Computed properties of FeAu4 (I4/mmm)

The starting structure is a calculated one from the Alexandria database (agm005544300).

Structure relaxed by r2SCAN in our DFT code. Also run on that structure: the hybrid HSE06 (our DFT code). Relaxed separately: PBEsol (our DFT code).

Computing times, on virtual CPUs of a shared AMD EPYC server
Method | k-points | One run
r2SCAN (our DFT code) | 14×14×14 | 2.2 min on 2 CPUs
r2SCAN (VASP) | 14×14×14 | not given
PBEsol (our DFT code) | 14×14×14 | 63 s on 2 CPUs
HSE06 (our DFT code) | 13×13×13 | 87 s on 16 CPUs
HISS (our DFT code) | 13×13×13 | 1.7 min on 16 CPUs
PBEsol+DMFT (w2dynamics) | 12×12×12 | not given
One run is the wall time to compute the 5-atom cell from scratch, at fixed geometry with those k-points, plus any analysis of its bands, orbitals and charges, which differs between methods. DMFT's k-points and times are for primitive cells, which can have fewer atoms, and one run covers its bands and all the iterations of its loop.

r2SCAN tends to overstate a metal's moments. HSE06 tends to make a metal's bands too wide and its moments too large, so a GGA is often nearer to measurement. Bulk FeAu4 was computed with parallel spins. At its relaxed geometry under PBEsol, the lower of two antiparallel starts ends within 15 meV per magnetic atom, so the true order is left open.

data_FeAu4
_symmetry_space_group_name_H-M 'I4/mmm'
_symmetry_Int_Tables_number 139
_cell_length_a 2.874
_cell_length_b 2.874
_cell_length_c 20.104
_cell_angle_alpha 90
_cell_angle_beta 90
_cell_angle_gamma 90
loop_
_atom_site_label
_atom_site_fract_x
_atom_site_fract_y
_atom_site_fract_z
Fe1 0 0 0
Au1 0 0 0.1975
Au2 0 0 0.4095

Property | r2SCAN | HSE06 | PBEsol
Formation energy (eV/atom) | 0.029 | n/a | 0.061
Spin moment per atom (μB) | 0.64 | 0.67 | 0.60
Volume per atom (Å³) | 16.60 | n/a | 16.00
Bulk modulus (GPa) | n/a | n/a | 173

It has no band gap in r2SCAN. It has none in HSE06 or HISS either. Dynamical mean-field theory (PBEsol+DMFT in w2dynamics; U = 6.6 eV and J = 0.82 eV on Fe d) describes the paramagnet at 600 K. Such results depend on U and J. The paramagnet is a metal whose carriers scatter strongly off the large moments of Fe, so no mass enhancement is given. It has unscreened d moments of up to 2.7 μB.

The measured saturation moment per atom is 0.52 μB at 5 K (Allia et al., 2001; on samples of about this composition whose sites are disordered; it includes the orbital moment), while r2SCAN gives 0.64 μB.

At 0 K, PBEsol finds no imaginary vibration at the zone centre, though the machine-learned potential PET-OMat-S finds it unstable, with imaginary vibration in a supercell of 80 atoms (down to 48i cm⁻¹). In r2SCAN it is unstable against its elements.